Relaxed structures: Ti2W2C3

In Ti2W2C3, one Ti atom in 8 (3-fold site) was replaced by Nb or Hf. All runs used one cell of 28 atoms, in which the atoms and the lattice relaxed.

Ti2W2C3 (R3m), relaxed in HSE06:
{"group": "R3m", "cell": {"a": 3.034, "c": 29.483}, "sites": [["C", "3a", 0, 0, 0.0041], ["C", "3a", 0, 0, 0.4965], ["C", "3a", 0, 0, 0.9147], ["Ti", "3a", 0, 0, 0.3738], ["Ti", "3a", 0, 0, 0.6269], ["W", "3a", 0, 0, 0.2074], ["W", "3a", 0, 0, 0.7915]]}

Ti2W2C3 (R3m), relaxed in HISS:
{"group": "R3m", "cell": {"a": 3.022, "c": 29.38}, "sites": [["C", "3a", 0, 0, 0.0041], ["C", "3a", 0, 0, 0.4968], ["C", "3a", 0, 0, 0.9147], ["Ti", "3a", 0, 0, 0.3738], ["Ti", "3a", 0, 0, 0.6267], ["W", "3a", 0, 0, 0.2076], ["W", "3a", 0, 0, 0.7914]]}

Nb substituting for Ti (3-fold site) in Ti2W2C3 (R3m), 1 in 8, relaxed in r2SCAN:
{"group": "R3m", "cell": {"a": 6.112, "c": 29.633}, "sites": [["C", "3a", 0, 0, 0.0044], ["C", "3a", 0, 0, 0.4966], ["C", "3a", 0, 0, 0.9146], ["C", "9b", 0.0007, 0.5003, 0.9142], ["C", "9b", 0.001, 0.5005, 0.4962], ["C", "9b", 0.1681, 0.3361, 0.3373], ["Nb", "3a", 0, 0, 0.375], ["Ti", "3a", 0, 0, 0.6272], ["Ti", "9b", 0.0011, 0.5005, 0.6268], ["Ti", "9b", 0.1671, 0.3343, 0.7078], ["W", "3a", 0, 0, 0.2065], ["W", "3a", 0, 0, 0.7919], ["W", "9b", 0.1668, 0.3336, 0.125], ["W", "9b", 0.167, 0.334, 0.5407]]}

Nb substituting for Ti (3-fold site) in Ti2W2C3 (R3m), 1 in 8, relaxed in PBEsol:
{"group": "R3m", "cell": {"a": 6.077, "c": 29.434}, "sites": [["C", "3a", 0, 0, 0.0041], ["C", "3a", 0, 0, 0.4965], ["C", "3a", 0, 0, 0.9152], ["C", "9b", 0.0004, 0.5002, 0.9149], ["C", "9b", 0.0008, 0.5004, 0.4963], ["C", "9b", 0.1681, 0.3362, 0.337], ["Nb", "3a", 0, 0, 0.3749], ["Ti", "3a", 0, 0, 0.6269], ["Ti", "9b", 0.0009, 0.5004, 0.6267], ["Ti", "9b", 0.1671, 0.3343, 0.7076], ["W", "3a", 0, 0, 0.207], ["W", "3a", 0, 0, 0.7915], ["W", "9b", 0.0002, 0.5001, 0.7914], ["W", "9b", 0.1671, 0.3342, 0.5409]]}

Nb substituting for Ti (3-fold site) in Ti2W2C3 (R3m), 1 in 8, relaxed in HSE06:
{"group": "R3m", "cell": {"a": 6.084, "c": 29.501}, "sites": [["C", "3a", 0, 0, 0.0033], ["C", "3a", 0, 0, 0.4957], ["C", "3a", 0, 0, 0.5852], ["C", "9b", 0.0034, 0.5017, 0.4962], ["C", "9b", 0.1672, 0.3344, 0.919], ["C", "9b", 0.1674, 0.3347, 0.3371], ["Nb", "3a", 0, 0, 0.1254], ["Ti", "3a", 0, 0, 0.8726], ["Ti", "9b", 0.0008, 0.5004, 0.1259], ["Ti", "9b", 0.1671, 0.3343, 0.2064], ["W", "3a", 0, 0, 0.2941], ["W", "3a", 0, 0, 0.7079], ["W", "9b", 0, 0.5, 0.2927], ["W", "9b", 0.0006, 0.5003, 0.708]]}

Hf substituting for Ti (3-fold site) in Ti2W2C3 (R3m), 1 in 8, relaxed in r2SCAN:
{"group": "R3m", "cell": {"a": 6.13, "c": 29.746}, "sites": [["C", "3a", 0, 0, 0.0031], ["C", "3a", 0, 0, 0.4961], ["C", "3a", 0, 0, 0.5856], ["C", "9b", 0.0063, 0.5031, 0.497], ["C", "9b", 0.1672, 0.3344, 0.9193], ["C", "9b", 0.1687, 0.3375, 0.3369], ["Hf", "3a", 0, 0, 0.1227], ["Ti", "3a", 0, 0, 0.8733], ["Ti", "9b", 0.0004, 0.5002, 0.1264], ["Ti", "9b", 0.1669, 0.3339, 0.2066], ["W", "3a", 0, 0, 0.2931], ["W", "3a", 0, 0, 0.709], ["W", "9b", 0.0004, 0.5002, 0.2926], ["W", "9b", 0.1676, 0.3353, 0.0403]]}

Hf substituting for Ti (3-fold site) in Ti2W2C3 (R3m), 1 in 8, relaxed in PBEsol:
{"group": "R3m", "cell": {"a": 6.094, "c": 29.544}, "sites": [["C", "3a", 0, 0, 0.415], ["C", "3a", 0, 0, 0.5037], ["C", "3a", 0, 0, 0.9968], ["C", "9b", 0.001, 0.5005, 0.4147], ["C", "9b", 0.004, 0.502, 0.9966], ["C", "9b", 0.1698, 0.3395, 0.8361], ["Hf", "3a", 0, 0, 0.8771], ["Ti", "3a", 0, 0, 0.1263], ["Ti", "9b", 0.0007, 0.5004, 0.1265], ["Ti", "9b", 0.1668, 0.3336, 0.2067], ["W", "3a", 0, 0, 0.2907], ["W", "3a", 0, 0, 0.7074], ["W", "9b", 0.0023, 0.5012, 0.2927], ["W", "9b", 0.1669, 0.3338, 0.041]]}

Hf substituting for Ti (3-fold site) in Ti2W2C3 (R3m), 1 in 8, relaxed in HSE06:
{"group": "R3m", "cell": {"a": 6.103, "c": 29.628}, "sites": [["C", "3a", 0, 0, 0.0038], ["C", "3a", 0, 0, 0.4972], ["C", "3a", 0, 0, 0.9146], ["C", "9b", 0.0013, 0.5007, 0.9142], ["C", "9b", 0.0043, 0.5021, 0.4967], ["C", "9b", 0.1704, 0.3407, 0.3361], ["Hf", "3a", 0, 0, 0.3771], ["Ti", "3a", 0, 0, 0.6267], ["Ti", "9b", 0.0006, 0.5003, 0.6268], ["Ti", "9b", 0.1668, 0.3335, 0.7065], ["W", "3a", 0, 0, 0.2066], ["W", "3a", 0, 0, 0.7914], ["W", "9b", 0.0017, 0.5009, 0.7934], ["W", "9b", 0.1668, 0.3336, 0.5407]]}

Hf substituting for Ti (3-fold site) in Ti2W2C3 (R3m), 1 in 8, relaxed in HISS:
{"group": "R3m", "cell": {"a": 6.077, "c": 29.545}, "sites": [["C", "3a", 0, 0, 0.4146], ["C", "3a", 0, 0, 0.5038], ["C", "3a", 0, 0, 0.9974], ["C", "9b", 0.0015, 0.5007, 0.4141], ["C", "9b", 0.0045, 0.5022, 0.9969], ["C", "9b", 0.1706, 0.3412, 0.836], ["Hf", "3a", 0, 0, 0.877], ["Ti", "3a", 0, 0, 0.1266], ["Ti", "9b", 0.0005, 0.5002, 0.1266], ["Ti", "9b", 0.1667, 0.3335, 0.2064], ["W", "3a", 0, 0, 0.2913], ["W", "3a", 0, 0, 0.7065], ["W", "9b", 0, 0.5, 0.7075], ["W", "9b", 0.0017, 0.5009, 0.2933]]}
